Relaxed structures: TlCdAsBr6

One point defect at a time was put into TlCdAsBr6: Tl-on-Br antisite; Br interstitial; O interstitial. The perfect cell has 27 atoms. Its lattice was held, and the atoms relaxed.

TlCdAsBr6 (P312), relaxed in PBEsol:
{"group": "P312", "cell": {"a": 6.946, "c": 7.136}, "sites": [["As", "1f", "2/3", "1/3", 0.5], ["Br", "6l", 0.3727, 0.0119, 0.7184], ["Cd", "1d", "1/3", "2/3", 0.5], ["Tl", "1a", 0, 0, 0]]}

A neutral Tl-on-Br antisite in TlCdAsBr6 (P312), 27-atom cell, relaxed in PBEsol:
27
Lattice="6.9457 0 7.1364 -3.4728 6.0151 7.1364 -3.4728 -6.0151 7.1364" pbc="T T T"
Tl 1.522 0.331 4.902
Br -1.43 -2.291 5.236
Br -1.427 2.213 5.272
Tl -0.086 -0.635 7.572
Br 2.147 -2.391 8.393
Br 1.553 1.956 8.827
Br -2.338 -3.844 9.2
Br -2.387 0.183 9.401
Br 4.78 0.15 9.389
Br -2.359 4.052 9.366
Cd 0.213 3.692 10.27
As -0.061 -4 10.68
Cd 3.381 -2.018 10.653
As 3.589 2 10.713
Cd -3.497 -1.945 10.798
As -3.474 2.057 10.846
Br 2.405 0.082 12.116
Br 2.205 3.849 12.137
Br 2.039 -3.856 12.207
Br -1.158 2.474 12.255
Br -1.319 -2.349 12.395
Br -4.207 0.137 12.48
Tl -0.155 0.191 14.258
Br -2.642 0.026 16.272
Br 1.225 -2.093 16.387
Br 1.489 1.969 16.443
Tl -0.007 0.059 21.258

A neutral Br interstitial in TlCdAsBr6 (P312), 27-atom cell, relaxed in PBEsol:
28
Lattice="6.9457 0 7.1364 -3.4728 6.0151 7.1364 -3.4728 -6.0151 7.1364" pbc="T T T"
Br 2.416 -0.027 5.232
Br -1.389 1.73 5.41
Br -1.546 -2.453 5.753
Tl -0.064 -0.437 7.192
Br -3.552 0.199 8.025
Br -1.889 3.427 8.916
Br 1.583 2.251 9.065
Br 4.503 0.039 9.231
Br 1.256 -2.485 9.264
Br -2.126 -3.859 9.359
Br -0.998 0.043 10.124
As -3.042 1.418 10.056
As 3.525 1.926 10.615
As 0.03 -4.157 10.911
Cd 0.075 3.833 10.927
Cd 3.53 -2.046 11.01
Cd -3.422 -2.498 11.233
Br 2.148 -0.017 12.008
Br -4.238 -0.156 12.052
Br 2.163 -4.1 12.389
Br 2.358 3.725 12.363
Br -1.445 2.383 12.535
Br -1.068 -2.46 12.622
Tl -6.676 -0.129 14.253
Tl 0.033 0.308 14.481
Br 1.351 2.481 16.413
Br 1.378 -2.36 16.469
Br -2.609 -0.078 16.461

A neutral Br interstitial in TlCdAsBr6 (P312), 27-atom cell, relaxed in r2SCAN:
28
Lattice="7.0213 0 7.2676 -3.5107 6.0807 7.2676 -3.5107 -6.0807 7.2676" pbc="T T T"
Br 2.512 0.161 5.53
Br -1.211 1.453 5.626
Br -1.703 -2.618 6.188
Tl 0.235 -0.797 7.114
Br -3.822 0.354 7.911
Br -1.978 3.361 8.921
Br 4.547 0.233 9.244
Br 1.047 -2.667 9.289
Br 1.659 2.362 9.299
Br -2.289 -3.986 9.8
Br -1.106 0.014 9.928
As -3.065 1.428 9.885
As 3.604 1.928 10.692
As -0.038 -4.155 11.111
Cd 3.643 -2.139 11.414
Cd 0.286 4.009 11.369
Cd -3.527 -2.583 11.747
Br 2.097 -0.159 12.012
Br 2.238 -4.274 12.457
Br -4.053 -0.228 12.627
Br -1.477 2.568 12.606
Br -0.885 -2.367 12.736
Br 2.453 3.73 12.828
Tl -6.594 -0.036 14.467
Tl -0.155 0.573 14.726
Br 1.259 2.767 16.691
Br -2.879 -0.203 16.771
Br 1.401 -2.262 16.977

A neutral O interstitial in TlCdAsBr6 (P312), 27-atom cell, relaxed in PBEsol:
28
Lattice="6.9457 0 7.1364 -3.4728 6.0151 7.1364 -3.4728 -6.0151 7.1364" pbc="T T T"
Br -1.157 2.018 5.056
Br 2.564 0.09 5.18
Br -1.103 -2.349 5.485
Tl -0.059 0.004 7.313
Tl -3.339 5.955 7.341
Br -3.03 0.156 8.887
Br -1.972 -3.733 9.094
Br 4.42 -0.163 9.284
Br 1.347 2.107 9.335
Br 1.302 -2.136 9.392
Br -2.069 3.771 9.359
Cd -3.493 -1.967 10.634
As -3.757 2.057 10.603
As 0.061 -3.968 10.714
As 3.598 1.867 10.767
Cd 0.24 4.13 10.848
Cd 3.644 -2.084 11.027
Br 2.71 4.014 12.04
Br -1.25 -2.214 12.198
Br -4.501 -0.041 12.217
Br 2.212 -3.935 12.343
Br 2.632 0.085 12.442
Br -0.573 2.408 12.976
Tl 0.083 -0.491 14.412
Br 0.854 2.497 15.013
Br 1.426 -2.713 16.093
Br -2.48 0.137 16.262
O 1.69 2.519 16.982

A neutral O interstitial in TlCdAsBr6 (P312), 27-atom cell, relaxed in r2SCAN:
28
Lattice="7.0213 0 7.2676 -3.5107 6.0807 7.2676 -3.5107 -6.0807 7.2676" pbc="T T T"
Br -1.206 2.054 5.147
Br 2.654 0.059 5.286
Br -1.078 -2.364 5.615
Tl -0.021 0.037 7.398
Tl -3.417 6.027 7.435
Br -3.042 0.143 9.075
Br -1.986 -3.814 9.304
Br 4.456 -0.191 9.501
Br 1.337 2.139 9.545
Br -2.098 3.839 9.532
Br 1.261 -2.14 9.584
Cd -3.548 -1.972 10.828
As -3.807 2.073 10.795
As 0.061 -3.961 10.867
As 3.618 1.871 11
Cd 0.23 4.237 10.971
Cd 3.772 -2.148 11.228
Br 2.688 4.021 12.256
Br -1.277 -2.23 12.389
Br -4.561 -0.051 12.438
Br 2.264 -3.911 12.552
Br 2.661 0.096 12.643
Br -0.637 2.424 13.281
Tl 0.124 -0.578 14.691
Br 0.787 2.515 15.233
Br 1.468 -2.78 16.408
Br -2.458 0.198 16.552
O 1.754 2.512 17.319
